Relaxed structures: BaCaMn4Bi4

In BaCaMn4Bi4, every Bi atom was replaced by P, As or Sb. Each began in the structure of BaCaMn4Bi4, and the atoms and the lattice relaxed within its symmetry.

BaCaMn4Bi4 (Pm), spin-polarized, not the ground state, relaxed in PBEsol:
{"group": "Pm", "cell": {"a": 7.73, "b": 4.124, "c": 7.937, "beta": 95.24}, "sites": [["Ba", "1a", 0.244, 0, 0.0275], ["Bi", "1a", 0.6406, 0, 0.2619], ["Bi", "1a", 0.916, 0, 0.7026], ["Bi", "1b", 0.0672, 0.5, 0.3157], ["Bi", "1b", 0.3888, 0.5, 0.7278], ["Ca", "1b", 0.7533, 0.5, 0.9711], ["Mn", "1a", 0.2191, 0, 0.5221], ["Mn", "1a", 0.5673, 0, 0.5928], ["Mn", "1b", 0.4329, 0.5, 0.3878], ["Mn", "1b", 0.7708, 0.5, 0.4906]]}

BaCaMn4P4 (Pm), spin-polarized, relaxed in r2SCAN (doubtful):
{"group": "Pm", "cell": {"a": 7.187, "b": 3.795, "c": 7.282, "beta": 95.36}, "sites": [["Ba", "1b", 0.0051, 0.5, 0.2427], ["Ca", "1a", 0.9956, 0, 0.7514], ["Mn", "1a", 0.369, 0, 0.4365], ["Mn", "1a", 0.481, 0, 0.8186], ["Mn", "1b", 0.5251, 0.5, 0.1764], ["Mn", "1b", 0.6161, 0.5, 0.5686], ["P", "1a", 0.3059, 0, 0.0916], ["P", "1a", 0.7047, 0, 0.399], ["P", "1b", 0.2822, 0.5, 0.6239], ["P", "1b", 0.7152, 0.5, 0.8914]]}

BaCaMn4As4 (Pm), spin-polarized, not the ground state, relaxed in r2SCAN (doubtful):
{"group": "Pm", "cell": {"a": 7.426, "b": 3.946, "c": 7.592, "beta": 95.7}, "sites": [["As", "1a", 0.299, 0, 0.0887], ["As", "1a", 0.7153, 0, 0.3943], ["As", "1b", 0.2716, 0.5, 0.626], ["As", "1b", 0.7223, 0.5, 0.8959], ["Ba", "1b", 0.0082, 0.5, 0.2433], ["Ca", "1a", 0.991, 0, 0.7531], ["Mn", "1a", 0.3709, 0, 0.4325], ["Mn", "1a", 0.4817, 0, 0.8192], ["Mn", "1b", 0.5254, 0.5, 0.176], ["Mn", "1b", 0.6146, 0.5, 0.571]]}

BaCaMn4Sb4 (Pm), spin-polarized, relaxed in r2SCAN (doubtful):
{"group": "Pm", "cell": {"a": 7.917, "b": 4.177, "c": 8.0, "beta": 96.07}, "sites": [["Ba", "1b", 0.0157, 0.5, 0.2438], ["Ca", "1a", 0.984, 0, 0.754], ["Mn", "1a", 0.379, 0, 0.4313], ["Mn", "1a", 0.4805, 0, 0.8026], ["Mn", "1b", 0.5297, 0.5, 0.1915], ["Mn", "1b", 0.6029, 0.5, 0.5699], ["Sb", "1a", 0.301, 0, 0.0817], ["Sb", "1a", 0.7241, 0, 0.3956], ["Sb", "1b", 0.2639, 0.5, 0.6273], ["Sb", "1b", 0.7191, 0.5, 0.9022]]}

BaCaMn4Sb4 (Pm), held on the lattice of BaCaMn4Bi4, spin-polarized, relaxed in PBEsol:
{"group": "Pm", "cell": {"a": 7.729, "b": 4.125, "c": 7.937, "beta": 95.24}, "sites": [["Ba", "1a", 0.2437, 0, 0.0191], ["Ca", "1b", 0.7498, 0.5, 0.9797], ["Mn", "1a", 0.2105, 0, 0.5286], ["Mn", "1a", 0.5675, 0, 0.5966], ["Mn", "1b", 0.4347, 0.5, 0.3861], ["Mn", "1b", 0.7829, 0.5, 0.482], ["Sb", "1a", 0.6316, 0, 0.2724], ["Sb", "1a", 0.9062, 0, 0.6984], ["Sb", "1b", 0.0802, 0.5, 0.3202], ["Sb", "1b", 0.3929, 0.5, 0.7169]]}

BaCaMn4Sb4 (Pm), held on the lattice of BaCaMn4Bi4, spin-polarized, relaxed in r2SCAN:
{"group": "Pm", "cell": {"a": 8.089, "b": 4.277, "c": 8.164, "beta": 96.16}, "sites": [["Ba", "1b", 0.0136, 0.5, 0.2425], ["Ca", "1a", 0.9838, 0, 0.753], ["Mn", "1a", 0.3805, 0, 0.4332], ["Mn", "1a", 0.4811, 0, 0.8058], ["Mn", "1b", 0.5286, 0.5, 0.1899], ["Mn", "1b", 0.6034, 0.5, 0.5702], ["Sb", "1a", 0.3023, 0, 0.0867], ["Sb", "1a", 0.7214, 0, 0.3977], ["Sb", "1b", 0.2663, 0.5, 0.622], ["Sb", "1b", 0.7191, 0.5, 0.8989]]}
